Computed properties of RbNaMg2F6 (P4/mmm)

RbNaMg2F6 was modelled from RbKHg2F6 (P4/mmm; itself made from KHgF3 by substitution) by replacing Hg by Mg, then replacing K by Na.

PBEsol: plane-wave DFT (VASP), gave the structure
PBE0@PBE: hybrid DFT (GPAW), at the PBEsol geometry
PET-MAD-S 1.6: machine-learned potential, relaxed for itself

Computing times, on virtual CPUs of a shared server
Method | k-points | One run
PBEsol (VASP) | 6×6×3 | not given
PBE0@PBE (GPAW) | 4×4×2 | 3 min on 2 CPUs
PET-MAD-S 1.6 | n/a | under 1 s on 1 CPU
One run is the wall time to compute the 10-atom cell from scratch, at fixed geometry with those k-points, plus any analysis of its bands, orbitals and charges, which differs between methods.

{"space_group": "P4/mmm (No. 123)", "abc_angstrom": [3.978, 3.978, 7.951], "angles": [90, 90, 90], "sites": [["F", "1c", 0.5, 0.5, 0], ["F", "4i", 0, 0.5, 0.2382], ["F", "1d", 0.5, 0.5, 0.5], ["Na", "1a", 0, 0, 0], ["Rb", "1b", 0, 0, 0.5], ["Mg", "2h", 0.5, 0.5, 0.2438]]}

Mg has 6 F at 1.94 to 2.04 Å.

Property | Method and value
Band gap (eV) | PBEsol gives 6.54, PBE0@PBE gives 9.66
Formation energy (eV/atom) | PBEsol gives −3.254, PET-MAD-S 1.6 gives −3.525
Volume per atom (Å³) | PBEsol gives 12.58, PET-MAD-S 1.6 gives 12.53
Bulk modulus (GPa) | PET-MAD-S 1.6 gives 79
Harmonic-mean electron mass (m_e) | PBEsol gives 0.521

In PBEsol the gap is indirect; the valence edge is mainly F p; the conduction edge is mainly F s, Na s and Mg s.

At 0 K, PET-MAD-S 1.6 finds it unstable, with imaginary vibration at the zone centre (down to 51i cm⁻¹).